Relaxed structures: Au3Ag2

Biaxial strain was applied to Au3Ag2 in the (001) plane. Positive strain is tensile. Indices refer to the conventional cell of the ordered crystal (C2/m). On the cubic axes of the simpler crystal in which Ag and Au aren't told apart, (001) is of the type {311}. The atoms and the rest of the lattice relaxed, so that the only stress is the imposed one.

Au3Ag2 (C2/m), relaxed in PBEsol:
{"group": "C2/m", "cell": {"a": 9.526, "b": 2.879, "c": 7.045, "beta": 119.34}, "sites": [["Ag", "4i", 0.1994, 0, 0.7991], ["Au", "2a", 0, 0, 0], ["Au", "4i", 0.0991, 0.5, 0.3981]]}

Au3Ag2 (C2/m), relaxed in r2SCAN+rVV10:
{"group": "C2/m", "cell": {"a": 9.569, "b": 2.892, "c": 7.084, "beta": 119.31}, "sites": [["Ag", "4i", 0.1993, 0, 0.7991], ["Au", "2a", 0, 0, 0], ["Au", "4i", 0.099, 0.5, 0.3979]]}

Au3Ag2 (C2/m), relaxed in HSE06:
{"group": "C2/m", "cell": {"a": 9.677, "b": 2.89, "c": 7.175, "beta": 118.8}, "sites": [["Ag", "4i", 0.1985, 0, 0.7975], ["Au", "2a", 0, 0, 0], ["Au", "4i", 0.0995, 0.5, 0.3969]]}

Au3Ag2 (C2/m), -2.4% biaxial strain in the (001) plane, relaxed in r2SCAN:
{"group": "C2/m", "cell": {"a": 9.396, "b": 2.842, "c": 7.24, "beta": 116.98}, "sites": [["Ag", "4i", 0.1995, 0, 0.7994], ["Au", "2a", 0, 0, 0], ["Au", "4i", 0.0992, 0.5, 0.3984]]}

Au3Ag2 (C2/m), -2.4% biaxial strain in the (001) plane, relaxed in PBEsol:
{"group": "C2/m", "cell": {"a": 9.297, "b": 2.81, "c": 7.154, "beta": 117.0}, "sites": [["Ag", "4i", 0.1997, 0, 0.7996], ["Au", "2a", 0, 0, 0], ["Au", "4i", 0.0993, 0.5, 0.3984]]}

Au3Ag2 (C2/m), -2.4% biaxial strain in the (001) plane, relaxed in r2SCAN+rVV10:
{"group": "C2/m", "cell": {"a": 9.339, "b": 2.822, "c": 7.192, "beta": 116.93}, "sites": [["Ag", "4i", 0.1997, 0, 0.7997], ["Au", "2a", 0, 0, 0], ["Au", "4i", 0.0992, 0.5, 0.3985]]}

Au3Ag2 (C2/m), -2.4% biaxial strain in the (001) plane, relaxed in HSE06:
{"group": "C2/m", "cell": {"a": 9.445, "b": 2.821, "c": 7.259, "beta": 116.74}, "sites": [["Ag", "4i", 0.199, 0, 0.7984], ["Au", "2a", 0, 0, 0], ["Au", "4i", 0.0996, 0.5, 0.3978]]}

Au3Ag2 (C2/m), -1.2% biaxial strain in the (001) plane, relaxed in r2SCAN:
{"group": "C2/m", "cell": {"a": 9.512, "b": 2.877, "c": 7.176, "beta": 118.09}, "sites": [["Ag", "4i", 0.1993, 0, 0.799], ["Au", "2a", 0, 0, 0], ["Au", "4i", 0.0991, 0.5, 0.3979]]}

Au3Ag2 (C2/m), -1.2% biaxial strain in the (001) plane, relaxed in PBEsol:
{"group": "C2/m", "cell": {"a": 9.411, "b": 2.844, "c": 7.09, "beta": 118.1}, "sites": [["Ag", "4i", 0.1995, 0, 0.7994], ["Au", "2a", 0, 0, 0], ["Au", "4i", 0.0992, 0.5, 0.3983]]}

Au3Ag2 (C2/m), -1.2% biaxial strain in the (001) plane, relaxed in r2SCAN+rVV10:
{"group": "C2/m", "cell": {"a": 9.454, "b": 2.857, "c": 7.129, "beta": 118.06}, "sites": [["Ag", "4i", 0.1995, 0, 0.7994], ["Au", "2a", 0, 0, 0], ["Au", "4i", 0.0991, 0.5, 0.3982]]}

Au3Ag2 (C2/m), -1.2% biaxial strain in the (001) plane, relaxed in HSE06:
{"group": "C2/m", "cell": {"a": 9.56, "b": 2.856, "c": 7.213, "beta": 117.66}, "sites": [["Ag", "4i", 0.1988, 0, 0.798], ["Au", "2a", 0, 0, 0], ["Au", "4i", 0.0995, 0.5, 0.3974]]}

Au3Ag2 (C2/m), +1.2% biaxial strain in the (001) plane, relaxed in r2SCAN:
{"group": "C2/m", "cell": {"a": 9.743, "b": 2.946, "c": 7.099, "beta": 120.64}, "sites": [["Ag", "4i", 0.1988, 0, 0.7982], ["Au", "2a", 0, 0, 0], ["Au", "4i", 0.0988, 0.5, 0.3971]]}

Au3Ag2 (C2/m), +1.2% biaxial strain in the (001) plane, relaxed in PBEsol:
{"group": "C2/m", "cell": {"a": 9.64, "b": 2.913, "c": 7.025, "beta": 120.74}, "sites": [["Ag", "4i", 0.1992, 0, 0.7989], ["Au", "2a", 0, 0, 0], ["Au", "4i", 0.0991, 0.5, 0.3979]]}

Au3Ag2 (C2/m), +1.2% biaxial strain in the (001) plane, relaxed in r2SCAN+rVV10:
{"group": "C2/m", "cell": {"a": 9.684, "b": 2.926, "c": 7.059, "beta": 120.66}, "sites": [["Ag", "4i", 0.1991, 0, 0.7988], ["Au", "2a", 0, 0, 0], ["Au", "4i", 0.0989, 0.5, 0.3976]]}

Au3Ag2 (C2/m), +1.2% biaxial strain in the (001) plane, relaxed in HSE06:
{"group": "C2/m", "cell": {"a": 9.792, "b": 2.925, "c": 7.157, "beta": 120.21}, "sites": [["Ag", "4i", 0.1982, 0, 0.7972], ["Au", "2a", 0, 0, 0], ["Au", "4i", 0.0994, 0.5, 0.3965]]}

Au3Ag2 (C2/m), +2.4% biaxial strain in the (001) plane, relaxed in r2SCAN:
{"group": "C2/m", "cell": {"a": 9.86, "b": 2.981, "c": 7.093, "beta": 122.21}, "sites": [["Ag", "4i", 0.1985, 0, 0.7978], ["Au", "2a", 0, 0, 0], ["Au", "4i", 0.0988, 0.5, 0.3966]]}

Au3Ag2 (C2/m), +2.4% biaxial strain in the (001) plane, relaxed in PBEsol:
{"group": "C2/m", "cell": {"a": 9.756, "b": 2.948, "c": 7.025, "beta": 122.36}, "sites": [["Ag", "4i", 0.199, 0, 0.7986], ["Au", "2a", 0, 0, 0], ["Au", "4i", 0.099, 0.5, 0.3977]]}

Au3Ag2 (C2/m), +2.4% biaxial strain in the (001) plane, relaxed in r2SCAN+rVV10:
{"group": "C2/m", "cell": {"a": 9.8, "b": 2.961, "c": 7.054, "beta": 122.24}, "sites": [["Ag", "4i", 0.1988, 0, 0.7984], ["Au", "2a", 0, 0, 0], ["Au", "4i", 0.0988, 0.5, 0.3973]]}

Au3Ag2 (C2/m), +2.4% biaxial strain in the (001) plane, relaxed in HSE06:
{"group": "C2/m", "cell": {"a": 9.909, "b": 2.96, "c": 7.15, "beta": 121.62}, "sites": [["Ag", "4i", 0.1979, 0, 0.7968], ["Au", "2a", 0, 0, 0], ["Au", "4i", 0.0994, 0.5, 0.3961]]}

Au3Ag2 (C2/m), +2.4% biaxial strain in the (001) plane, other dimensions held, relaxed in r2SCAN:
{"group": "C2/m", "cell": {"a": 9.859, "b": 2.981, "c": 7.169, "beta": 119.9}, "sites": [["Ag", "4i", 0.1981, 0, 0.7967], ["Au", "2a", 0, 0, 0], ["Au", "4i", 0.0987, 0.5, 0.3958]]}

Au3Ag2 (C2/m), +2.4% biaxial strain in the (001) plane, other dimensions held, relaxed in PBEsol:
{"group": "C2/m", "cell": {"a": 9.754, "b": 2.948, "c": 7.086, "beta": 119.92}, "sites": [["Ag", "4i", 0.1986, 0, 0.7976], ["Au", "2a", 0, 0, 0], ["Au", "4i", 0.0991, 0.5, 0.3969]]}

Au3Ag2 (C2/m), +2.4% biaxial strain in the (001) plane, other dimensions held, relaxed in r2SCAN+rVV10:
{"group": "C2/m", "cell": {"a": 9.798, "b": 2.961, "c": 7.125, "beta": 119.89}, "sites": [["Ag", "4i", 0.1985, 0, 0.7975], ["Au", "2a", 0, 0, 0], ["Au", "4i", 0.0988, 0.5, 0.3965]]}

Au3Ag2 (C2/m), +2.4% biaxial strain in the (001) plane, other dimensions held, relaxed in HSE06:
{"group": "C2/m", "cell": {"a": 9.909, "b": 2.96, "c": 7.216, "beta": 119.4}, "sites": [["Ag", "4i", 0.1973, 0, 0.7956], ["Au", "2a", 0, 0, 0], ["Au", "4i", 0.0995, 0.5, 0.3952]]}
